Crystal record: Ca3Cd4 (Immm)

Ca3Cd4 was derived from Ca3Zn4 (Immm) by replacing Zn by Cd.

How was it computed?
Structure relaxed by r2SCAN in our DFT code. Relaxed separately: the hybrid HSE06 (our DFT code), PBEsol (our DFT code) and the machine-learned potential PET-MAD-S 1.6.

Computing times, on virtual CPUs of a shared AMD EPYC server
Method | k-points | One run
r2SCAN (our DFT code) | 9×9×9 | 2.3 min on 1 CPU
PBEsol (our DFT code) | 9×9×9 | 79 s on 1 CPU
r2SCAN+D4 (VASP) | 9×9×9 | not given
HSE06 (our DFT code) | 7×7×7 | 75 s on 12 CPUs
PET-MAD-S 1.6 | n/a | under 1 s on 1 CPU
One run is the wall time to compute the 7-atom cell from scratch, at fixed geometry with those k-points, plus any analysis of its bands, orbitals and charges, which differs between methods.

HSE06 tends to make a metal's bands too wide and its moments too large, so a GGA is often nearer to measurement. The density of states is a broadened average over interpolated bands, and can be 20% or more from the value at the Fermi level itself.

Where are the atoms?
The crystal is orthorhombic (Immm). Its primitive cell in POSCAR format:
Ca3Cd4
1.0
-3.805 0 0
0 4.9633 0
1.9025 -2.4816 -10.398
Ca Cd
3 4
Direct
0 0 0
0.1933 0.6933 0.3866
0.8067 0.3067 0.6134
0.5671 0.5671 0.1343
0.4329 0.4329 0.8657
0.3585 0.8585 0.717
0.6415 0.1415 0.283

What is known of its stability?
At 0 K, PBEsol finds no imaginary vibration at the zone centre, though PET-MAD-S 1.6 finds a vibration that is very soft or unstable.

What does the calculation predict?
Property | r2SCAN | HSE06 | PBEsol | PET-MAD-S 1.6
Formation energy (eV/atom) | −0.338 | −0.302 | −0.317 | −0.334
Volume per atom (Å³) | 28.05 | 29.04 | 26.90 | 27.87
Bulk modulus (GPa) | 33 | 31 | 34 | 33
Density of states within 0.4 eV of E_F (states/eV per atom) | 0.61 | 0.57 | 0.66 | n/a
Shear modulus (GPa) | 16 | 18 | 17 | 17
Debye temperature from elasticity (K) | 201 | 213 | 202 | 205

It has no band gap in r2SCAN, and the states at the Fermi level are mainly Cd p and Ca d. It has none in HSE06 either.